Relaxed structures: TiPt3SSe7

In TiPt3SSe7, one Se atom in 14 (site 2 of 7) was replaced by P, Cl or Te. All runs used one cell of 24 atoms, in which the atoms and the lattice relaxed.

TiPt3SSe7 (Pm), relaxed in r2SCAN+D3(BJ):
{"group": "Pm", "cell": {"a": 6.205, "b": 3.645, "c": 11.408, "beta": 91.24}, "sites": [["Pt", "1a", 0.5109, 0, 0.0033], ["Pt", "1b", 0.0045, 0.5, 0.0058], ["Pt", "1b", 0.9717, 0.5, 0.4939], ["S", "1b", 0.6749, 0.5, 0.11], ["Se", "1a", 0.1525, 0, 0.6093], ["Se", "1a", 0.1794, 0, 0.1245], ["Se", "1a", 0.8204, 0, 0.3577], ["Se", "1a", 0.8427, 0, 0.8838], ["Se", "1b", 0.3176, 0.5, 0.3818], ["Se", "1b", 0.3345, 0.5, 0.8882], ["Se", "1b", 0.6575, 0.5, 0.6399], ["Ti", "1a", 0.5334, 0, 0.5016]]}

P substituting for Se (site 2 of 7) in TiPt3SSe7 (Pm), 1 in 14, relaxed in r2SCAN+D3(BJ):
24
Lattice="-6.2317 3.6537 -0.0395 6.2317 3.6537 0.0395 -0.0603 3.6537 -10.8596" pbc="T T T"
Pt -0.001 9.134 -10.857
Pt 0.039 5.48 -10.818
Pt -3.087 7.335 -10.817
Pt 3.145 7.28 -10.778
P 2.095 5.48 -9.665
Se -0.986 7.308 -9.495
Se 5.246 7.307 -9.456
Se 2.069 9.134 -9.515
Se -2.213 5.48 -7.062
Se 3.914 5.48 -7.08
Se 0.882 3.654 -6.727
Se 0.882 7.307 -6.727
Ti -2.964 3.651 -5.505
Ti -2.964 7.31 -5.505
Pt -0.232 5.48 -5.427
Pt 5.96 5.48 -5.411
Se -4.299 5.48 -4.204
Se 1.945 5.48 -4.128
Se -1.144 3.649 -3.884
Se -1.144 7.312 -3.884
Se -5.091 3.668 -1.352
S -2.008 1.827 -1.258
Se 1.141 3.64 -1.312
S -2.028 5.48 -1.167

P substituting for Se (site 2 of 7) in TiPt3SSe7 (Pm), 1 in 14, relaxed in PBE+D3(BJ):
24
Lattice="-6.2347 3.6606 -0.0304 6.2347 3.6606 0.0304 -0.0474 3.6606 -10.3834" pbc="T T T"
Pt 0.055 5.491 -10.371
Pt -3.076 7.349 -10.357
Pt 3.159 7.294 -10.326
P 2.115 5.491 -9.194
Se 2.072 9.151 -9.059
Se -0.959 7.322 -9.034
Se 5.275 7.32 -9.003
Se 3.872 5.491 -6.863
Se -2.22 5.491 -6.821
Se 0.902 3.659 -6.453
Se 0.902 7.322 -6.453
Ti -2.929 3.657 -5.252
Ti -2.929 7.325 -5.252
Pt -0.252 5.491 -5.157
Pt 5.94 5.491 -5.15
Se -4.268 5.491 -3.954
Se 1.971 5.491 -3.886
Se -1.15 3.648 -3.594
Se -1.15 7.334 -3.594
Se -5.089 3.674 -1.377
S -2.017 1.83 -1.262
Se 1.145 3.647 -1.347
S -2.041 5.491 -1.188
Pt 0.054 5.491 -0.036

Cl substituting for Se (site 2 of 7) in TiPt3SSe7 (Pm), 1 in 14, relaxed in r2SCAN+D3(BJ):
24
Lattice="-6.1817 3.645 -0.0679 6.1817 3.645 0.0679 -0.1017 3.645 -11.3951" pbc="T T T"
Cl 1.952 5.467 -10.079
Se -1.06 7.29 -10.066
Se 1.99 9.112 -10.078
Se 5.122 7.29 -9.998
Se -2.185 5.467 -7.311
Se 3.982 5.467 -7.254
Se 0.87 3.646 -6.94
Se 0.87 7.288 -6.94
Ti -2.945 3.646 -5.746
Ti -2.945 7.289 -5.746
Pt -0.232 5.467 -5.618
Pt 5.939 5.467 -5.567
Se -4.262 5.467 -4.399
Se 1.929 5.467 -4.322
Se -1.157 3.638 -4.081
Se -1.157 7.297 -4.081
Se -5.084 3.629 -1.489
Se 1.098 3.661 -1.421
S -2.014 5.467 -1.293
S -1.971 1.822 -1.245
Pt 0.007 1.822 -0.077
Pt -2.989 3.593 -0.107
Pt 0.032 5.467 -0.054
Pt 3.193 3.697 -0.039

Cl substituting for Se (site 2 of 7) in TiPt3SSe7 (Pm), 1 in 14, relaxed in PBE+D3(BJ):
24
Lattice="-6.2023 3.6596 -0.0551 6.2023 3.6596 0.0551 -0.0856 3.6596 -10.7329" pbc="T T T"
Cl 1.958 5.489 -9.433
Se -1.031 7.322 -9.42
Se 5.171 7.316 -9.365
Se 2.002 9.149 -9.433
Se -2.198 5.489 -6.984
Se 3.999 5.489 -6.933
Se 0.9 3.652 -6.573
Se 0.9 7.327 -6.573
Ti -2.915 3.662 -5.405
Ti -2.915 7.317 -5.405
Pt -0.25 5.489 -5.267
Pt 5.947 5.489 -5.215
Se -4.243 5.489 -4.058
Se 1.959 5.489 -4.006
Se -1.168 3.654 -3.705
Se -1.168 7.325 -3.705
Se -5.094 3.646 -1.503
Se 1.108 3.673 -1.448
S -2.039 5.489 -1.301
S -2.005 1.83 -1.24
Pt 0.005 1.83 -0.112
Pt -3.006 3.623 -0.107
Pt 3.197 3.696 -0.051
Pt 0.029 5.489 -0.089

Te substituting for Se (site 2 of 7) in TiPt3SSe7 (Pm), 1 in 14, relaxed in r2SCAN+D3(BJ):
24
Lattice="-6.2442 3.6671 -0.0857 6.2442 3.6671 0.0857 -0.1318 3.6671 -11.381" pbc="T T T"
Se -1.132 7.33 -10.118
Se 1.951 9.168 -10.127
Se 5.112 7.339 -10.032
Te 1.931 5.501 -9.93
Se -2.195 5.501 -7.29
Se 4.073 5.501 -7.19
Se 0.898 3.66 -6.893
Se 0.898 7.342 -6.893
Ti -2.96 3.671 -5.725
Ti -2.96 7.33 -5.725
Pt -0.215 5.501 -5.61
Pt 6.037 5.501 -5.501
Se -4.283 5.501 -4.377
Se 1.95 5.501 -4.305
Se -1.148 3.674 -4.072
Se -1.148 7.328 -4.072
Se -5.158 3.672 -1.498
S -2.071 1.834 -1.401
Se 1.086 3.663 -1.412
S -2.069 5.501 -1.293
Pt -0.023 1.834 -0.107
Pt -3.069 3.65 -0.115
Pt 0.003 5.501 -0.094
Pt 3.175 3.684 -0.03

Te substituting for Se (site 2 of 7) in TiPt3SSe7 (Pm), 1 in 14, relaxed in PBE+D3(BJ) (doubtful: it relaxed to a cell whose proportions differ from the given one's by over 8%):
24
Lattice="-6.2814 3.6888 -0.0626 6.2814 3.6888 0.0626 -0.1021 3.6888 -10.5403" pbc="T T T"
Se -1.086 7.374 -9.274
Se 1.982 9.222 -9.277
Se 5.196 7.381 -9.211
Te 1.953 5.533 -9.082
Se -2.217 5.533 -6.888
Se 4.094 5.533 -6.809
Se 0.942 3.684 -6.465
Se 0.942 7.382 -6.465
Ti -2.935 3.698 -5.31
Ti -2.935 7.368 -5.31
Pt -0.226 5.533 -5.196
Pt 6.065 5.533 -5.112
Se -4.273 5.533 -3.978
Se 1.999 5.533 -3.926
Se -1.154 3.692 -3.641
Se -1.154 7.374 -3.641
Se -5.181 3.692 -1.466
S -2.108 1.844 -1.374
Se 1.101 3.685 -1.403
S -2.099 5.533 -1.261
Pt -0.031 1.844 -0.118
Pt -3.088 3.672 -0.08
Pt 0.001 5.533 -0.097
Pt 3.193 3.706 -0.017
